Relaxed structures: MgMnPd14

One point defect at a time was put into MgMnPd14: Pd vacancy (site 1 of 5); Mn-on-Pd antisite (site 1 of 5); Pd vacancy (site 4 of 5). The perfect cell has 32 atoms. Its lattice was held, and the atoms relaxed.

MgMnPd14 (P4/mmm), spin-polarized, relaxed in r2SCAN:
{"group": "P4/mmm", "cell": {"a": 5.518, "c": 7.856}, "sites": [["Mg", "1a", 0, 0, 0], ["Mn", "1c", 0.5, 0.5, 0], ["Pd", "1b", 0, 0, 0.5], ["Pd", "1d", 0.5, 0.5, 0.5], ["Pd", "2e", 0, 0.5, 0.5], ["Pd", "2f", 0, 0.5, 0], ["Pd", "8r", 0.2508, 0.2508, 0.2472]]}

MgMnPd14 (P4/mmm), spin-polarized, relaxed in PBEsol:
{"group": "P4/mmm", "cell": {"a": 5.468, "c": 7.787}, "sites": [["Mg", "1a", 0, 0, 0], ["Mn", "1c", 0.5, 0.5, 0], ["Pd", "1b", 0, 0, 0.5], ["Pd", "1d", 0.5, 0.5, 0.5], ["Pd", "2e", 0, 0.5, 0.5], ["Pd", "2f", 0, 0.5, 0], ["Pd", "8r", 0.2514, 0.2514, 0.2474]]}

MgMnPd14 (P4/mmm), spin-polarized, relaxed in r2SCAN+rVV10:
{"group": "P4/mmm", "cell": {"a": 5.492, "c": 7.822}, "sites": [["Mg", "1a", 0, 0, 0], ["Mn", "1c", 0.5, 0.5, 0], ["Pd", "1b", 0, 0, 0.5], ["Pd", "1d", 0.5, 0.5, 0.5], ["Pd", "2e", 0, 0.5, 0.5], ["Pd", "2f", 0, 0.5, 0], ["Pd", "8r", 0.2508, 0.2508, 0.2473]]}

A neutral Pd vacancy (site 1 of 5) in MgMnPd14 (P4/mmm), 32-atom cell, spin-polarized, relaxed in r2SCAN:
{"group": "I4/mmm", "cell": {"a": 7.804, "c": 15.711}, "sites": [["Mg", "4e", 0, 0, 0.2508], ["Mn", "4d", 0, 0.5, 0.25], ["Pd", "2b", 0, 0, 0.5], ["Pd", "4c", 0, 0.5, 0], ["Pd", "8f", 0.25, 0.25, 0.25], ["Pd", "8h", 0.248, 0.248, 0], ["Pd", "16n", 0, 0.2472, 0.1242], ["Pd", "16n", 0, 0.2522, 0.3743]]}

A neutral Pd vacancy (site 1 of 5) in MgMnPd14 (P4/mmm), 32-atom cell, spin-polarized, relaxed in PBEsol:
{"group": "I4/mmm", "cell": {"a": 7.733, "c": 15.575}, "sites": [["Mg", "4e", 0, 0, 0.2507], ["Mn", "4d", 0, 0.5, 0.25], ["Pd", "2b", 0, 0, 0.5], ["Pd", "4c", 0, 0.5, 0], ["Pd", "8f", 0.25, 0.25, 0.25], ["Pd", "8h", 0.2476, 0.2476, 0], ["Pd", "16n", 0, 0.2482, 0.1242], ["Pd", "16n", 0, 0.2526, 0.3744]]}

A neutral Pd vacancy (site 1 of 5) in MgMnPd14 (P4/mmm), 32-atom cell, spin-polarized, relaxed in r2SCAN+rVV10:
{"group": "I4/mmm", "cell": {"a": 7.766, "c": 15.644}, "sites": [["Mg", "4e", 0, 0, 0.2509], ["Mn", "4d", 0, 0.5, 0.25], ["Pd", "2b", 0, 0, 0.5], ["Pd", "4c", 0, 0.5, 0], ["Pd", "8f", 0.25, 0.25, 0.25], ["Pd", "8h", 0.2476, 0.2476, 0], ["Pd", "16n", 0, 0.247, 0.1241], ["Pd", "16n", 0, 0.2522, 0.3744]]}

A neutral Mn-on-Pd antisite (site 1 of 5) in MgMnPd14 (P4/mmm), 32-atom cell, spin-polarized, relaxed in r2SCAN:
{"group": "I4/mmm", "cell": {"a": 7.804, "c": 15.711}, "sites": [["Mg", "4e", 0, 0, 0.2502], ["Mn", "2a", 0, 0, 0], ["Mn", "4d", 0, 0.5, 0.25], ["Pd", "2b", 0, 0, 0.5], ["Pd", "4c", 0, 0.5, 0], ["Pd", "8f", 0.25, 0.25, 0.25], ["Pd", "8h", 0.2487, 0.2487, 0], ["Pd", "16n", 0, 0.2498, 0.1251], ["Pd", "16n", 0, 0.2512, 0.374]]}

A neutral Mn-on-Pd antisite (site 1 of 5) in MgMnPd14 (P4/mmm), 32-atom cell, spin-polarized, relaxed in PBEsol:
{"group": "I4/mmm", "cell": {"a": 7.733, "c": 15.575}, "sites": [["Mg", "4e", 0, 0, 0.2503], ["Mn", "2a", 0, 0, 0], ["Mn", "4d", 0, 0.5, 0.25], ["Pd", "2b", 0, 0, 0.5], ["Pd", "4c", 0, 0.5, 0], ["Pd", "8f", 0.25, 0.25, 0.25], ["Pd", "8h", 0.2485, 0.2485, 0], ["Pd", "16n", 0, 0.25, 0.1249], ["Pd", "16n", 0, 0.2518, 0.3741]]}

A neutral Mn-on-Pd antisite (site 1 of 5) in MgMnPd14 (P4/mmm), 32-atom cell, spin-polarized, relaxed in r2SCAN+rVV10:
{"group": "I4/mmm", "cell": {"a": 7.766, "c": 15.644}, "sites": [["Mg", "4e", 0, 0, 0.2502], ["Mn", "2a", 0, 0, 0], ["Mn", "4d", 0, 0.5, 0.25], ["Pd", "2b", 0, 0, 0.5], ["Pd", "4c", 0, 0.5, 0], ["Pd", "8f", 0.25, 0.25, 0.25], ["Pd", "8h", 0.2488, 0.2488, 0], ["Pd", "16n", 0, 0.2498, 0.1251], ["Pd", "16n", 0, 0.2511, 0.374]]}

A neutral Pd vacancy (site 4 of 5) in MgMnPd14 (P4/mmm), 32-atom cell, spin-polarized, relaxed in r2SCAN:
{"group": "Fmmm", "cell": {"a": 11.036, "b": 11.036, "c": 15.711}, "sites": [["Mg", "8g", 0.2431, 0, 0], ["Mn", "8h", 0, 0.2454, 0], ["Pd", "4b", 0, 0, 0.5], ["Pd", "8c", 0, 0.25, 0.25], ["Pd", "8d", 0.25, 0, 0.25], ["Pd", "8e", 0.25, 0.25, 0], ["Pd", "8f", 0.25, 0.25, 0.25], ["Pd", "8i", 0, 0, 0.2506], ["Pd", "32p", 0.1223, 0.1234, 0.1225], ["Pd", "32p", 0.1255, 0.1261, 0.3771]]}

A neutral Pd vacancy (site 4 of 5) in MgMnPd14 (P4/mmm), 32-atom cell, spin-polarized, relaxed in PBEsol:
{"group": "Fmmm", "cell": {"a": 10.935, "b": 10.935, "c": 15.575}, "sites": [["Mg", "8g", 0.2423, 0, 0], ["Mn", "8h", 0, 0.2458, 0], ["Pd", "4b", 0, 0, 0.5], ["Pd", "8c", 0, 0.25, 0.25], ["Pd", "8d", 0.25, 0, 0.25], ["Pd", "8e", 0.25, 0.25, 0], ["Pd", "8f", 0.25, 0.25, 0.25], ["Pd", "8i", 0, 0, 0.2511], ["Pd", "32p", 0.122, 0.1239, 0.1227], ["Pd", "32p", 0.1253, 0.1264, 0.3771]]}

A neutral Pd vacancy (site 4 of 5) in MgMnPd14 (P4/mmm), 32-atom cell, spin-polarized, relaxed in r2SCAN+rVV10:
{"group": "Fmmm", "cell": {"a": 10.983, "b": 10.983, "c": 15.644}, "sites": [["Mg", "8g", 0.2428, 0, 0], ["Mn", "8h", 0, 0.2451, 0], ["Pd", "4b", 0, 0, 0.5], ["Pd", "8c", 0, 0.25, 0.25], ["Pd", "8d", 0.25, 0, 0.25], ["Pd", "8e", 0.25, 0.25, 0], ["Pd", "8f", 0.25, 0.25, 0.25], ["Pd", "8i", 0, 0, 0.2508], ["Pd", "32p", 0.1223, 0.1233, 0.1225], ["Pd", "32p", 0.1255, 0.1261, 0.377]]}
